Relaxed structures: BaGa4

In BaGa4, one Ba atom in 5 was replaced by Ca, Sr or La. All runs used one cell of 25 atoms, in which the atoms and the lattice relaxed.

BaGa4 (I4/mmm), relaxed in r2SCAN+D3(BJ):
{"group": "I4/mmm", "cell": {"a": 4.537, "c": 10.66}, "sites": [["Ba", "2a", 0, 0, 0], ["Ga", "4d", 0, 0.5, 0.25], ["Ga", "4e", 0, 0, 0.3787]]}

BaGa4 (I4/mmm), relaxed in HSE06:
{"group": "I4/mmm", "cell": {"a": 4.563, "c": 10.852}, "sites": [["Ba", "2a", 0, 0, 0], ["Ga", "4d", 0, 0.5, 0.25], ["Ga", "4e", 0, 0, 0.38]]}

Ca substituting for Ba in BaGa4 (I4/mmm), 1 in 5, relaxed in r2SCAN:
{"group": "I4/m", "cell": {"a": 10.112, "c": 10.713}, "sites": [["Ba", "8h", 0.0998, 0.3005, 0.5], ["Ca", "2a", 0, 0, 0], ["Ga", "4d", 0, 0.5, 0.25], ["Ga", "4e", 0, 0, 0.38], ["Ga", "16i", 0.0987, 0.297, 0.1201], ["Ga", "16i", 0.0993, 0.8027, 0.2487]]}

Ca substituting for Ba in BaGa4 (I4/mmm), 1 in 5, relaxed in PBEsol:
{"group": "I4/m", "cell": {"a": 10.044, "c": 10.582}, "sites": [["Ba", "8h", 0.1, 0.3005, 0.5], ["Ca", "2a", 0, 0, 0], ["Ga", "4d", 0, 0.5, 0.25], ["Ga", "4e", 0, 0, 0.3802], ["Ga", "16i", 0.099, 0.2976, 0.1201], ["Ga", "16i", 0.0993, 0.8024, 0.2489]]}

Ca substituting for Ba in BaGa4 (I4/mmm), 1 in 5, relaxed in HSE06:
{"group": "I4/m", "cell": {"a": 10.121, "c": 10.824}, "sites": [["Ba", "8h", 0.1, 0.3005, 0.5], ["Ca", "2a", 0, 0, 0], ["Ga", "4d", 0, 0.5, 0.25], ["Ga", "4e", 0, 0, 0.3812], ["Ga", "16i", 0.0986, 0.2972, 0.1191], ["Ga", "16i", 0.0996, 0.8022, 0.2494]]}

Sr substituting for Ba in BaGa4 (I4/mmm), 1 in 5, relaxed in r2SCAN:
{"group": "I4/m", "cell": {"a": 10.158, "c": 10.716}, "sites": [["Ba", "8h", 0.0999, 0.3003, 0.5], ["Ga", "4d", 0, 0.5, 0.25], ["Ga", "4e", 0, 0, 0.3793], ["Ga", "16i", 0.0994, 0.2985, 0.1209], ["Ga", "16i", 0.0996, 0.8015, 0.2493], ["Sr", "2a", 0, 0, 0]]}

Sr substituting for Ba in BaGa4 (I4/mmm), 1 in 5, relaxed in PBEsol:
{"group": "I4/m", "cell": {"a": 10.083, "c": 10.586}, "sites": [["Ba", "8h", 0.1, 0.3003, 0.5], ["Ga", "4d", 0, 0.5, 0.25], ["Ga", "4e", 0, 0, 0.3795], ["Ga", "16i", 0.0995, 0.2988, 0.1207], ["Ga", "16i", 0.0997, 0.8012, 0.2495], ["Sr", "2a", 0, 0, 0]]}

Sr substituting for Ba in BaGa4 (I4/mmm), 1 in 5, relaxed in HSE06:
{"group": "I4/m", "cell": {"a": 10.15, "c": 10.845}, "sites": [["Ba", "8h", 0.1, 0.3003, 0.5], ["Ga", "4d", 0, 0.5, 0.25], ["Ga", "4e", 0, 0, 0.3807], ["Ga", "16i", 0.0993, 0.2985, 0.1194], ["Ga", "16i", 0.0998, 0.8012, 0.2497], ["Sr", "2a", 0, 0, 0]]}

La substituting for Ba in BaGa4 (I4/mmm), 1 in 5, relaxed in r2SCAN:
{"group": "I4/m", "cell": {"a": 10.165, "c": 10.612}, "sites": [["Ba", "8h", 0.0996, 0.3001, 0.5], ["Ga", "4d", 0, 0.5, 0.25], ["Ga", "4e", 0, 0, 0.3785], ["Ga", "16i", 0.0992, 0.298, 0.1209], ["Ga", "16i", 0.0993, 0.8025, 0.2487], ["La", "2a", 0, 0, 0]]}

La substituting for Ba in BaGa4 (I4/mmm), 1 in 5, relaxed in PBEsol:
{"group": "I4/m", "cell": {"a": 10.076, "c": 10.499}, "sites": [["Ba", "8h", 0.0998, 0.3002, 0.5], ["Ga", "4d", 0, 0.5, 0.25], ["Ga", "4e", 0, 0, 0.3788], ["Ga", "16i", 0.0993, 0.8023, 0.2487], ["Ga", "16i", 0.0995, 0.2983, 0.1206], ["La", "2a", 0, 0, 0]]}

La substituting for Ba in BaGa4 (I4/mmm), 1 in 5, relaxed in r2SCAN+D3(BJ):
{"group": "I4/m", "cell": {"a": 10.092, "c": 10.556}, "sites": [["Ba", "8h", 0.0997, 0.3001, 0.5], ["Ga", "4d", 0, 0.5, 0.25], ["Ga", "4e", 0, 0, 0.3787], ["Ga", "16i", 0.0992, 0.2982, 0.1206], ["Ga", "16i", 0.0994, 0.8023, 0.2489], ["La", "2a", 0, 0, 0]]}

La substituting for Ba in BaGa4 (I4/mmm), 1 in 5, relaxed in HSE06:
{"group": "I4/m", "cell": {"a": 10.163, "c": 10.719}, "sites": [["Ba", "8h", 0.0998, 0.3002, 0.5], ["Ga", "4d", 0, 0.5, 0.25], ["Ga", "4e", 0, 0, 0.3801], ["Ga", "16i", 0.099, 0.298, 0.1198], ["Ga", "16i", 0.0995, 0.8026, 0.2492], ["La", "2a", 0, 0, 0]]}
